Relaxed structures: In2Al2NP3

Films of In2Al2NP3 with (11-20) faces were cut to different thicknesses. Each has the bulk's composition, and bare surfaces. Indices refer to the conventional cell of the ordered crystal (P3m1). The in-plane lattice was held at the bulk's, and all atoms relaxed.

The (11-20) surface of In2Al2NP3 (P3m1), 3.8 Å film, relaxed in r2SCAN:
16
Lattice="12.7089 0 0 0 6.6795 0 0 0 14.9222" pbc="T T F"
P 11.7 5.591 6.019
P 8.672 1.26 6.339
P 5.568 5.707 6.284
Al 9.655 5.968 7.021
N 2.157 0.808 7.145
In 3.233 5.749 7.108
Al 6.559 0.91 7.175
In 0.113 0.726 7.287
In 0.113 4.066 7.636
Al 6.559 4.25 7.747
In 3.233 2.409 7.814
N 2.157 4.148 7.777
Al 9.655 2.628 7.901
P 5.568 2.367 8.638
P 8.672 4.599 8.583
P 11.7 2.251 8.903

The (11-20) surface of In2Al2NP3 (P3m1), 3.8 Å film, relaxed in PBEsol:
16
Lattice="12.6786 0 0 0 6.6599 0 0 0 14.9222" pbc="T T F"
P 11.67 5.579 6.016
P 8.646 1.262 6.306
P 5.555 5.689 6.257
Al 9.63 5.962 7.045
N 2.155 0.801 7.124
In 3.232 5.722 7.109
Al 6.545 0.901 7.191
In 0.113 0.722 7.297
In 0.113 4.052 7.625
Al 6.545 4.231 7.731
In 3.232 2.392 7.813
N 2.155 4.131 7.798
Al 9.63 2.632 7.878
P 8.646 4.592 8.616
P 5.555 2.359 8.665
P 11.67 2.249 8.906

The (11-20) surface of In2Al2NP3 (P3m1), 5.8 Å film, relaxed in r2SCAN:
24
Lattice="12.7089 0 0 0 6.6795 0 0 0 16.8444" pbc="T T F"
P 11.866 5.36 6.104
P 8.714 1.244 6.328
P 5.577 5.419 6.306
In 0.204 0.858 6.653
Al 6.521 0.778 6.846
N 2.255 1.062 6.755
Al 9.722 5.9 6.788
In 3.196 5.891 6.886
P 5.512 2.237 8.422
Al 9.37 2.198 8.422
In 2.862 2.327 8.422
P 11.764 2.258 8.422
N 2.304 4.5 8.422
Al 6.27 4.526 8.422
P 8.697 4.505 8.422
In 0.084 4.576 8.422
Al 6.521 0.778 9.998
In 3.196 5.891 9.958
N 2.255 1.062 10.09
Al 9.722 5.9 10.056
In 0.204 0.858 10.192
P 8.714 1.244 10.516
P 5.577 5.419 10.538
P 11.866 5.36 10.74

The (11-20) surface of In2Al2NP3 (P3m1), 5.8 Å film, relaxed in PBEsol:
24
Lattice="12.6786 0 0 0 6.6599 0 0 0 16.8444" pbc="T T F"
P 11.848 5.33 6.104
P 8.7 1.256 6.308
P 5.56 5.385 6.291
In 0.2 0.844 6.682
N 2.251 1.069 6.745
Al 9.71 5.898 6.81
Al 6.514 0.758 6.863
In 3.195 5.884 6.898
P 5.495 2.232 8.422
Al 9.321 2.18 8.422
In 2.854 2.32 8.422
P 11.72 2.261 8.422
N 2.301 4.486 8.422
Al 6.24 4.527 8.422
P 8.663 4.493 8.422
In 0.084 4.572 8.422
In 3.195 5.884 9.947
Al 6.514 0.758 9.981
Al 9.71 5.898 10.034
N 2.251 1.069 10.099
In 0.2 0.844 10.163
P 8.7 1.256 10.536
P 5.56 5.385 10.554
P 11.848 5.33 10.74

The (11-20) surface of In2Al2NP3 (P3m1), 7.7 Å film, relaxed in r2SCAN:
32
Lattice="12.7089 0 0 0 6.6795 0 0 0 18.7666" pbc="T T F"
P 11.842 5.389 5.965
P 8.717 1.24 6.342
P 5.609 5.476 6.272
In 0.206 0.792 6.741
Al 9.753 5.92 6.83
Al 6.548 0.784 6.97
N 2.246 0.949 6.961
In 3.291 5.836 7.07
In 0.122 4.522 8.18
Al 9.449 2.249 8.336
Al 6.318 4.504 8.3
In 2.868 2.304 8.449
N 2.299 4.459 8.419
P 8.716 4.513 8.402
P 11.825 2.238 8.453
P 5.509 2.26 8.469
N 2.299 1.119 10.348
In 2.868 5.644 10.317
P 5.509 5.6 10.298
P 11.825 5.578 10.314
P 8.716 1.173 10.365
Al 9.449 5.589 10.43
Al 6.318 1.164 10.467
In 0.122 1.182 10.587
In 3.291 2.497 11.697
Al 6.548 4.124 11.797
N 2.246 4.289 11.806
Al 9.753 2.58 11.937
In 0.206 4.132 12.026
P 8.717 4.579 12.424
P 5.609 2.136 12.495
P 11.842 2.05 12.801

The (11-20) surface of In2Al2NP3 (P3m1), 7.7 Å film, relaxed in PBEsol:
32
Lattice="12.6786 0 0 0 6.6599 0 0 0 18.7666" pbc="T T F"
P 11.82 5.367 5.962
P 8.7 1.251 6.325
P 5.599 5.451 6.255
In 0.202 0.773 6.785
Al 9.747 5.923 6.863
Al 6.546 0.763 7.009
N 2.245 0.951 6.962
In 3.299 5.826 7.089
In 0.121 4.508 8.174
Al 9.412 2.238 8.337
Al 6.292 4.496 8.297
N 2.293 4.444 8.418
P 8.686 4.5 8.407
P 11.789 2.234 8.473
In 2.855 2.297 8.462
P 5.484 2.257 8.48
N 2.293 1.114 10.349
In 2.855 5.627 10.305
P 5.484 5.587 10.286
P 11.789 5.564 10.293
P 8.686 1.17 10.36
Al 9.412 5.567 10.429
Al 6.292 1.166 10.47
In 0.121 1.178 10.593
In 3.299 2.496 11.678
Al 6.546 4.093 11.758
N 2.245 4.281 11.805
Al 9.747 2.593 11.903
In 0.202 4.103 11.981
P 8.7 4.581 12.441
P 5.599 2.121 12.512
P 11.82 2.037 12.805

The (11-20) surface of In2Al2NP3 (P3m1), 9.6 Å film, relaxed in r2SCAN:
40
Lattice="12.7089 0 0 0 6.6795 0 0 0 20.6888" pbc="T T F"
P 11.874 5.364 5.964
P 8.721 1.226 6.315
P 5.607 5.439 6.305
In 0.26 0.783 6.652
Al 9.778 5.918 6.807
Al 6.555 0.764 6.928
N 2.277 0.946 7.005
In 3.314 5.836 7.138
In 0.13 4.524 8.206
Al 9.434 2.235 8.324
P 11.805 2.247 8.287
P 5.524 2.263 8.405
Al 6.326 4.505 8.353
P 8.728 4.505 8.381
In 2.912 2.287 8.534
N 2.307 4.449 8.518
Al 6.314 1.138 10.344
In 0.121 1.196 10.344
N 2.298 1.156 10.344
P 8.713 1.169 10.344
P 11.891 5.545 10.344
In 2.835 5.626 10.344
P 5.496 5.573 10.344
Al 9.515 5.604 10.344
In 2.912 2.287 12.155
N 2.307 4.449 12.171
P 5.524 2.263 12.284
Al 6.326 4.505 12.335
P 8.728 4.505 12.308
Al 9.434 2.235 12.365
P 11.805 2.247 12.402
In 0.13 4.524 12.482
In 3.314 5.836 13.55
N 2.277 0.946 13.683
Al 6.555 0.764 13.761
Al 9.778 5.918 13.882
In 0.26 0.783 14.037
P 8.721 1.226 14.374
P 5.607 5.439 14.383
P 11.874 5.364 14.724

The (11-20) surface of In2Al2NP3 (P3m1), 9.6 Å film, relaxed in PBEsol:
40
Lattice="12.6786 0 0 0 6.6599 0 0 0 20.6888" pbc="T T F"
P 11.855 5.334 5.969
P 8.708 1.238 6.301
P 5.597 5.408 6.297
In 0.263 0.76 6.691
Al 9.775 5.923 6.842
Al 6.555 0.742 6.963
N 2.283 0.949 7.005
In 3.325 5.826 7.165
In 0.13 4.512 8.213
Al 9.396 2.225 8.327
P 11.769 2.243 8.294
P 5.502 2.26 8.407
Al 6.303 4.499 8.36
P 8.7 4.494 8.384
In 2.902 2.283 8.544
N 2.301 4.435 8.523
Al 6.288 1.137 10.344
In 0.112 1.194 10.344
N 2.285 1.154 10.344
P 8.683 1.165 10.344
P 11.863 5.525 10.344
In 2.813 5.614 10.344
P 5.462 5.559 10.344
Al 9.487 5.586 10.344
In 2.902 2.283 12.145
N 2.301 4.435 12.166
P 5.502 2.26 12.282
Al 6.303 4.499 12.328
P 8.7 4.494 12.305
Al 9.396 2.225 12.362
P 11.769 2.243 12.395
In 0.13 4.512 12.476
In 3.325 5.826 13.523
Al 6.555 0.742 13.726
N 2.283 0.949 13.684
Al 9.775 5.923 13.847
In 0.263 0.76 13.998
P 8.708 1.238 14.388
P 5.597 5.408 14.391
P 11.855 5.334 14.72
